Crystal record: MnFeAlAs (P21)

The starting structure is that of MnGe (P2_13), with Ge replaced by equal parts of Al and As and half of the Mn replaced by Fe in one ordered arrangement.

How was it computed?
Quantum ESPRESSO relaxed the cell in PBEsol, with GBRV 1.5 ultrasoft PBEsol pseudopotentials, cutoffs of 40 Ry for the orbitals and 320 Ry for the density, and Gaussian smearing of 0.1 eV. That geometry also served for LAK (VASP) and LDA (VASP). A copy was also relaxed with the machine-learned potential PET-OMat-S.

Computing times, on virtual CPUs of a shared server
Method | k-points | One run
PBEsol (Quantum ESPRESSO) | 9×8×8 | 3.1 min on 16 CPUs
LDA (VASP) | 9×8×8 | not given
LAK (VASP) | 9×8×8 | not given
PET-OMat-S | n/a | under 1 s on 1 CPU
One run is the wall time to compute the 8-atom cell from scratch, at fixed geometry with those k-points, plus any analysis of its bands, orbitals and charges, which differs between methods.

The density of states is a broadened average over interpolated bands, and can be 20% or more from the value at the Fermi level itself. The formation energy's elemental references include antiferromagnetic fcc Mn. Bulk MnFeAlAs was computed with parallel spins. At its relaxed geometry under PBEsol, one antiparallel start ends about 120 meV per magnetic atom higher, and no other order was tried.

Where are the atoms?
Monoclinic, P21 (No. 4), with a = 4.624 Å, b = 4.643 Å, c = 4.677 Å, β = 92.9°
Al 2a (0.084, 0.150, 0.149)
Mn 2a (0.597, 0.367, 0.152)
Fe 2a (0.126, 0.639, 0.371)
As 2a (0.394, 0.344, 0.673)

What is known of its stability?
At 0 K, PET-OMat-S finds no imaginary vibration in a supercell of 64 atoms.

What does the calculation predict?
Formation energy (eV/atom): PBEsol gives −0.242, PET-OMat-S gives −0.209
Spin moment per atom (μB): PBEsol gives 0.77, LAK gives 1.12, LDA gives 0.72
Volume per atom (Å³): PBEsol gives 12.54, PET-OMat-S gives 13.07
Bulk modulus (GPa): PET-OMat-S gives 117
Density of states at E_F (states/eV per atom): PBEsol gives 0.60, LAK gives 0.46, LDA gives 0.83

It has no band gap in PBEsol, and the states at the Fermi level are mainly Fe d and Mn d.